Relaxed structures: VSnAs2Cl2

In VSnAs2Cl2 at 0.5 GPa, every Sn atom was replaced by Hf or Pb. Each began in the structure of VSnAs2Cl2, and the atoms and the lattice relaxed at 0.5 GPa within its symmetry.

VHfAs2Cl2 (P2/m), at 0.5 GPa, spin-polarized, relaxed in rVV10:
{"group": "P2/m", "cell": {"a": 6.0, "b": 3.315, "c": 6.237, "beta": 97.64}, "sites": [["As", "2m", 0.275, 0, 0.3737], ["Cl", "2n", 0.2654, 0.5, 0.8465], ["Hf", "1a", 0, 0, 0], ["V", "1f", 0, 0.5, 0.5]]}

VPbAs2Cl2 (P2/m), at 0.5 GPa, spin-polarized, relaxed in rVV10:
{"group": "P2/m", "cell": {"a": 5.533, "b": 3.355, "c": 7.891, "beta": 108.69}, "sites": [["As", "2m", 0.1377, 0, 0.4082], ["Cl", "2n", 0.4983, 0.5, 0.2008], ["Pb", "1a", 0, 0, 0], ["V", "1h", 0.5, 0.5, 0.5]]}
